Computed properties of Zn2MoWS8 (P2)

Zn2MoWS8 was built from ZnMoO4 (P2/c) by replacing O by S, then replacing 50% of the Mo by W in an ordered pattern.

r2SCAN+rVV10: meta-GGA DFT (our DFT code), gave the structure
rVV10: plane-wave DFT (our DFT code), relaxed for itself
SCAN+rVV10: meta-GGA DFT (VASP), relaxed for itself

Computing times, on virtual CPUs of a shared AMD EPYC server
Method | k-points | One run
r2SCAN+rVV10 (our DFT code) | 5×3×4 | 80 s on 1 CPU
rVV10 (our DFT code) | 5×3×4 | 40 s on 1 CPU
r2SCAN+rVV10+SOC (our DFT code) | 5×3×4 | 75 s on 2 CPUs
SCAN+rVV10 (VASP) | 5×3×4 | not given
HSE06 (VASP) | 3×2×3 | not given
PBEsol+DMFT (w2dynamics) | 6×6×4 | not given
One run is the wall time to compute the 12-atom cell from scratch, at fixed geometry with those k-points, plus any analysis of its bands, orbitals and charges, which differs between methods. DMFT's k-points and times are for primitive cells, which can have fewer atoms, and one run covers its bands and all the iterations of its loop.

The formation energy's elemental references include the S8 molecule. SCAN+rVV10 is the meta-GGA SCAN with nonlocal correlation for dispersion forces.

data_Zn2MoWS8
_symmetry_space_group_name_H-M 'P2'
_symmetry_Int_Tables_number 3
_cell_length_a 5.574
_cell_length_b 7.72
_cell_length_c 5.735
_cell_angle_alpha 90
_cell_angle_beta 95.84
_cell_angle_gamma 90
loop_
_atom_site_label
_atom_site_fract_x
_atom_site_fract_y
_atom_site_fract_z
S1 0.7652 0.1371 0.1778
S2 0.2398 0.8641 0.3208
S3 0.2759 0.4156 0.3011
S4 0.7276 0.5838 0.2008
Zn1 0 0.2603 0.5
Zn2 0 0.7418 0
W1 0.5 0.6787 0.5
Mo1 0.5 0.3179 0

Zn has 4 S at 2.34 to 2.36 Å; Mo has 6 S at 2.21 to 2.62 Å; W has 6 S at 2.21 to 2.59 Å.

Property | Method and value
Formation energy (eV/atom) | r2SCAN+rVV10 gives −0.543, rVV10 gives −0.519, SCAN+rVV10 gives −0.481
Volume per atom (Å³) | r2SCAN+rVV10 gives 20.46, rVV10 gives 21.12, SCAN+rVV10 gives 20.33
Bulk modulus (GPa) | rVV10 gives 38
Shear modulus (GPa) | rVV10 gives 18

It has no band gap in r2SCAN+rVV10. Local-orbital optB88-vdW in the program CP2K has no result, as its relaxation didn't settle in 14 steps. The hybrid r2SCANh in our DFT code has no result, as it ends with partly filled bands, in which exact exchange at long range can trap a run. Dynamical mean-field theory (PBEsol+DMFT in w2dynamics; U = 3.2 eV and J = 0.53 eV on Mo d; a static U of 3 eV on S p) describes the paramagnet at 600 K. Such results depend on U and J, and some true Mott insulators stay metals. The paramagnet is a Fermi liquid. It has a mass enhancement of 1.0 and no large unscreened d moment.

At 0 K, r2SCAN+rVV10 finds no imaginary vibration at the zone centre.